Relaxed structures: PdAu6In2

Films of PdAu6In2 with (010) faces were cut to different thicknesses. Each has the bulk's composition, and bare surfaces. Indices refer to the conventional cell of the ordered crystal (C2/m). The in-plane lattice was held at the bulk's, and all atoms relaxed.

PdAu6In2 (C2/m), relaxed in PBEsol:
{"group": "C2/m", "cell": {"a": 9.556, "b": 4.122, "c": 8.593, "beta": 112.0}, "sites": [["Au", "4i", 0.0057, 0, 0.6686], ["Au", "4i", 0.1678, 0.5, 0.5529], ["Au", "4i", 0.1684, 0.5, 0.8911], ["In", "4i", 0.1599, 0.5, 0.2163], ["Pd", "2a", 0, 0, 0]]}

The (010) surface of PdAu6In2 (C2/m), 4.1 Å film, relaxed in r2SCAN:
18
Lattice="8.6547 -0.0158 0 -3.6214 8.9544 0 0 0 15.0608" pbc="T T F"
In 1.3 2.166 6.114
In 3.734 6.772 6.114
Au 7.146 2.2 6.23
Au -2.113 6.739 6.23
Au 4.35 2.29 6.335
Au 0.683 6.648 6.335
Au 5.751 0.008 7.145
Au -0.718 8.93 7.145
Pd 0 0 7.252
Pd -1.811 4.477 7.809
Au 1.093 4.453 7.916
Au 3.94 4.486 7.916
Au 2.494 2.171 8.725
Au 2.54 6.767 8.725
Au -0.302 2.262 8.831
Au 5.335 6.677 8.831
In 5.544 2.295 8.947
In -0.511 6.643 8.947

The (010) surface of PdAu6In2 (C2/m), 4.1 Å film, relaxed in PBEsol:
18
Lattice="8.5911 -0.0002 0 -3.5788 8.8588 0 0 0 15.0608" pbc="T T F"
In 1.297 2.167 6.129
In 3.716 6.692 6.129
Au 7.084 2.205 6.254
Au 4.304 2.273 6.334
Au 0.708 6.586 6.334
Au -2.072 6.653 6.254
Au 5.708 0.015 7.14
Au -0.696 8.844 7.14
Pd 0 0 7.224
Pd -1.789 4.429 7.837
Au 1.094 4.414 7.921
Au 3.919 4.444 7.921
Au 2.497 2.156 8.727
Au 2.515 6.702 8.727
Au -0.283 2.224 8.807
Au 5.295 6.635 8.807
In 5.505 2.262 8.932
In -0.493 6.596 8.932

The (010) surface of PdAu6In2 (C2/m), 6.2 Å film, relaxed in r2SCAN:
27
Lattice="8.6547 -0.0158 0 -3.6214 8.9544 0 0 0 17.1215" pbc="T T F"
In 1.335 1.5 6.295
In 3.698 7.439 6.295
Au 7.138 1.434 6.533
Au 4.251 1.468 6.529
Au -2.104 7.504 6.533
Au 0.782 7.471 6.529
Au 3.951 4.397 6.593
Au 1.082 4.541 6.593
Pd -1.811 4.477 6.716
Pd 0 0 8.561
Au 2.858 0.004 8.561
Au 2.554 2.849 8.561
Au -0.237 2.936 8.561
In 5.551 2.983 8.561
In -0.518 5.955 8.561
Au 5.27 6.003 8.561
Au 2.479 6.089 8.561
Au 2.175 8.934 8.561
Pd -1.811 4.477 10.405
Au 3.951 4.397 10.528
Au 1.082 4.541 10.528
Au 7.138 1.434 10.589
Au 4.251 1.468 10.592
Au -2.104 7.504 10.589
Au 0.782 7.471 10.592
In 1.335 1.5 10.826
In 3.698 7.439 10.826

The (010) surface of PdAu6In2 (C2/m), 6.2 Å film, relaxed in PBEsol:
27
Lattice="8.5911 -0.0002 0 -3.5788 8.8588 0 0 0 17.1215" pbc="T T F"
In 1.318 1.477 6.343
In 3.695 7.381 6.343
Au 4.216 1.465 6.549
Au 0.796 7.394 6.549
Au 7.065 1.452 6.557
Au 3.93 4.381 6.593
Au 1.082 4.477 6.593
Au -2.053 7.407 6.557
Pd -1.789 4.429 6.706
Pd 0 0 8.561
Au 2.842 0.022 8.561
Au -0.223 2.906 8.561
Au 2.567 2.868 8.561
In 5.514 2.978 8.561
In -0.502 5.881 8.561
Au 2.445 5.991 8.561
Au 5.235 5.953 8.561
Au 2.17 8.837 8.561
Pd -1.789 4.429 10.415
Au 3.93 4.381 10.529
Au 1.082 4.477 10.529
Au 4.216 1.465 10.572
Au 7.065 1.452 10.564
Au -2.053 7.407 10.564
Au 0.796 7.394 10.572
In 1.318 1.477 10.779
In 3.695 7.381 10.779

The (010) surface of PdAu6In2 (C2/m), 8.2 Å film, relaxed in r2SCAN:
36
Lattice="8.6547 -0.0158 0 -3.6214 8.9544 0 0 0 19.1823" pbc="T T F"
In 1.332 1.537 6.342
In 3.701 7.401 6.342
Au 7.141 1.446 6.525
Au 4.244 1.509 6.527
Au 0.79 7.429 6.527
Au -2.108 7.493 6.525
Au 3.935 4.443 6.559
Au 1.098 4.496 6.559
Pd -1.811 4.477 6.682
Pd 0 0 8.546
Au 2.857 0.015 8.534
In 5.566 3.027 8.549
In -0.533 5.912 8.549
Au 2.177 8.924 8.534
Au -0.239 2.962 8.582
Au 2.609 2.95 8.622
Au 2.424 5.988 8.622
Au 5.272 5.976 8.582
In 1.278 1.434 10.633
Au 4.235 1.511 10.56
Au 7.083 1.499 10.6
Au 3.987 4.446 10.649
Pd -1.811 4.477 10.637
Au 1.046 4.492 10.649
Au -2.05 7.439 10.6
Au 0.798 7.427 10.56
In 3.756 7.504 10.633
Pd 0 0 12.501
Au 2.909 0.019 12.623
Au 2.124 8.92 12.623
Au -0.297 3.015 12.658
Au 2.6 2.952 12.656
Au 5.331 5.923 12.658
Au 2.433 5.987 12.656
In 5.512 2.924 12.84
In -0.479 6.015 12.84

The (010) surface of PdAu6In2 (C2/m), 8.2 Å film, relaxed in PBEsol:
36
Lattice="8.5911 -0.0002 0 -3.5788 8.8588 0 0 0 19.1823" pbc="T T F"
In 1.318 1.51 6.389
In 3.694 7.348 6.389
Au 4.209 1.5 6.556
Au 7.069 1.482 6.555
Au 3.916 4.408 6.578
Au 1.096 4.451 6.578
Au -2.057 7.377 6.555
Au 0.803 7.359 6.556
Pd -1.789 4.429 6.693
Pd 0 0 8.516
Au 2.845 0.011 8.541
Au 2.167 8.848 8.541
Au -0.227 2.934 8.596
Au 2.609 2.936 8.618
In 5.529 3.015 8.573
In -0.517 5.844 8.573
Au 2.403 5.923 8.618
Au 5.239 5.925 8.596
In 1.273 1.414 10.609
Au 4.193 1.494 10.564
Au 7.028 1.495 10.586
Au 1.056 4.44 10.641
Au 3.956 4.418 10.641
Au -2.016 7.363 10.586
Au 0.819 7.365 10.564
In 3.74 7.444 10.609
Pd -1.789 4.429 10.666
Pd 0 0 12.489
Au 2.886 0.021 12.604
Au -0.268 2.948 12.628
Au 2.593 2.93 12.626
Au 2.42 5.929 12.626
Au 5.28 5.911 12.628
Au 2.127 8.837 12.604
In 5.484 2.919 12.793
In -0.471 5.94 12.793
